Relaxed structures: Li4TiCO6

In Li4TiCO6, every Ti atom was replaced by V, Ge, Zr or Hf. Each began in the structure of Li4TiCO6, and the atoms and the lattice relaxed within its symmetry.

Li4TiCO6 (C2), unstable to distortion according to a learned potential, relaxed in r2SCAN+rVV10:
{"group": "C2", "cell": {"a": 9.561, "b": 5.379, "c": 5.555, "beta": 124.84}, "sites": [["C", "2b", 0, 0.9185, 0.5], ["Li", "4c", 0.1569, 0.4254, 0.4901], ["Li", "4c", 0.1632, 0.5822, 0.9785], ["O", "2a", 0, 0.4004, 0], ["O", "2b", 0, 0.6826, 0.5], ["O", "4c", 0.0998, 0.0431, 0.4551], ["O", "4c", 0.1903, 0.9153, 0.0879], ["Ti", "2a", 0, 0.0666, 0]]}

Li4VCO6 (C2), spin-polarized, relaxed in PBEsol:
{"group": "C2", "cell": {"a": 9.546, "b": 5.339, "c": 5.522, "beta": 124.74}, "sites": [["C", "2b", 0, 0.0791, 0.5], ["Li", "4c", 0.1511, 0.5745, 0.8323], ["Li", "4c", 0.1624, 0.4213, 0.3454], ["O", "2a", 0, 0.6029, 0], ["O", "2b", 0, 0.3175, 0.5], ["O", "4c", 0.0987, 0.9528, 0.7432], ["O", "4c", 0.1877, 0.0795, 0.2863], ["V", "2a", 0, 0.9442, 0]]}

Li4VCO6 (C2), spin-polarized, relaxed in r2SCAN+rVV10:
{"group": "C2", "cell": {"a": 9.51, "b": 5.325, "c": 5.5, "beta": 124.7}, "sites": [["C", "2b", 0, 0.0802, 0.5], ["Li", "4c", 0.1508, 0.5731, 0.8315], ["Li", "4c", 0.1635, 0.4214, 0.3448], ["O", "2a", 0, 0.6012, 0], ["O", "2b", 0, 0.3184, 0.5], ["O", "4c", 0.1004, 0.9541, 0.7428], ["O", "4c", 0.1882, 0.0794, 0.2873], ["V", "2a", 0, 0.944, 0]]}

Li4GeCO6 (C2), unstable to distortion according to a learned potential, relaxed in PBEsol:
{"group": "C2", "cell": {"a": 9.418, "b": 5.325, "c": 5.639, "beta": 124.0}, "sites": [["C", "2b", 0, 0.9205, 0.5], ["Ge", "2a", 0, 0.0675, 0], ["Li", "4c", 0.1605, 0.5821, 0.9724], ["Li", "4c", 0.1646, 0.4233, 0.4977], ["O", "2a", 0, 0.3931, 0], ["O", "2b", 0, 0.6808, 0.5], ["O", "4c", 0.1045, 0.0463, 0.4617], ["O", "4c", 0.185, 0.9174, 0.0845]]}

Li4GeCO6 (C2), unstable to distortion according to a learned potential, relaxed in r2SCAN+rVV10:
{"group": "C2", "cell": {"a": 9.375, "b": 5.305, "c": 5.593, "beta": 124.13}, "sites": [["C", "2b", 0, 0.9199, 0.5], ["Ge", "2a", 0, 0.0677, 0], ["Li", "4c", 0.1605, 0.5824, 0.9722], ["Li", "4c", 0.1637, 0.4237, 0.4953], ["O", "2a", 0, 0.3929, 0], ["O", "2b", 0, 0.6801, 0.5], ["O", "4c", 0.1055, 0.0457, 0.4636], ["O", "4c", 0.1847, 0.9178, 0.0838]]}

Li4ZrCO6 (C2), unstable to distortion according to a learned potential, relaxed in r2SCAN:
{"group": "C2", "cell": {"a": 10.2, "b": 5.324, "c": 5.861, "beta": 124.69}, "sites": [["C", "2b", 0, 0.9181, 0.5], ["Li", "4c", 0.1455, 0.4241, 0.5112], ["Li", "4c", 0.17, 0.5758, 0.9926], ["O", "2a", 0, 0.4254, 0], ["O", "2b", 0, 0.6806, 0.5], ["O", "4c", 0.0876, 0.0445, 0.4442], ["O", "4c", 0.2024, 0.913, 0.1013], ["Zr", "2a", 0, 0.0611, 0]]}

Li4ZrCO6 (C2), unstable to distortion according to a learned potential, relaxed in PBEsol:
{"group": "C2", "cell": {"a": 10.138, "b": 5.349, "c": 5.812, "beta": 124.61}, "sites": [["C", "2b", 0, 0.0825, 0.5], ["Li", "4c", 0.1437, 0.5738, 0.783], ["Li", "4c", 0.1716, 0.4244, 0.347], ["O", "2a", 0, 0.5762, 0], ["O", "2b", 0, 0.3196, 0.5], ["O", "4c", 0.0891, 0.9561, 0.7314], ["O", "4c", 0.202, 0.087, 0.3024], ["Zr", "2a", 0, 0.9389, 0]]}

Li4ZrCO6 (C2), unstable to distortion according to a learned potential, relaxed in r2SCAN+rVV10:
{"group": "C2", "cell": {"a": 10.025, "b": 5.349, "c": 5.762, "beta": 124.12}, "sites": [["C", "2b", 0, 0.0842, 0.5], ["Li", "4c", 0.1425, 0.5714, 0.7845], ["Li", "4c", 0.1736, 0.4245, 0.346], ["O", "2a", 0, 0.575, 0], ["O", "2b", 0, 0.3202, 0.5], ["O", "4c", 0.0924, 0.9582, 0.7304], ["O", "4c", 0.2024, 0.0867, 0.304], ["Zr", "2a", 0, 0.939, 0]]}

Li4HfCO6 (C2), unstable to distortion according to a learned potential, relaxed in PBEsol:
{"group": "C2", "cell": {"a": 10.033, "b": 5.371, "c": 5.761, "beta": 124.15}, "sites": [["C", "2b", 0, 0.0829, 0.5], ["Hf", "2a", 0, 0.9394, 0], ["Li", "4c", 0.1425, 0.572, 0.7868], ["Li", "4c", 0.1718, 0.4241, 0.3475], ["O", "2a", 0, 0.5792, 0], ["O", "2b", 0, 0.3184, 0.5], ["O", "4c", 0.0883, 0.9565, 0.7322], ["O", "4c", 0.202, 0.0875, 0.3008]]}

Li4HfCO6 (C2), unstable to distortion according to a learned potential, relaxed in r2SCAN+rVV10:
{"group": "C2", "cell": {"a": 9.92, "b": 5.373, "c": 5.708, "beta": 123.77}, "sites": [["C", "2b", 0, 0.0845, 0.5], ["Hf", "2a", 0, 0.9391, 0], ["Li", "4c", 0.1417, 0.5697, 0.7889], ["Li", "4c", 0.1733, 0.4238, 0.3466], ["O", "2a", 0, 0.5786, 0], ["O", "2b", 0, 0.3189, 0.5], ["O", "4c", 0.0915, 0.9586, 0.7318], ["O", "4c", 0.2021, 0.0873, 0.3022]]}

Li4ZrCO6 (C2), held on the lattice of Li4TiCO6, relaxed in r2SCAN:
{"group": "C2", "cell": {"a": 9.585, "b": 5.384, "c": 5.604, "beta": 124.55}, "sites": [["C", "2b", 0, 0.9146, 0.5], ["Li", "4c", 0.1474, 0.4313, 0.4904], ["Li", "4c", 0.1709, 0.5798, 0.9997], ["O", "2a", 0, 0.4252, 0], ["O", "2b", 0, 0.6812, 0.5], ["O", "4c", 0.103, 0.04, 0.4641], ["O", "4c", 0.2073, 0.906, 0.1001], ["Zr", "2a", 0, 0.065, 0]]}

Li4ZrCO6 (C2), held on the lattice of Li4TiCO6, relaxed in PBEsol:
{"group": "C2", "cell": {"a": 9.606, "b": 5.39, "c": 5.58, "beta": 124.82}, "sites": [["C", "2b", 0, 0.9143, 0.5], ["Li", "4c", 0.1463, 0.4324, 0.4874], ["Li", "4c", 0.1727, 0.579, 0.0038], ["O", "2a", 0, 0.4244, 0], ["O", "2b", 0, 0.6804, 0.5], ["O", "4c", 0.1035, 0.0401, 0.465], ["O", "4c", 0.2068, 0.9065, 0.0999], ["Zr", "2a", 0, 0.0648, 0]]}

Li4ZrCO6 (C2), held on the lattice of Li4TiCO6, relaxed in r2SCAN+rVV10:
{"group": "C2", "cell": {"a": 9.56, "b": 5.379, "c": 5.557, "beta": 124.84}, "sites": [["C", "2b", 0, 0.9133, 0.5], ["Li", "4c", 0.1458, 0.4333, 0.4864], ["Li", "4c", 0.1742, 0.5789, 0.0083], ["O", "2a", 0, 0.426, 0], ["O", "2b", 0, 0.6802, 0.5], ["O", "4c", 0.1054, 0.0392, 0.4691], ["O", "4c", 0.2077, 0.9063, 0.0997], ["Zr", "2a", 0, 0.0651, 0]]}
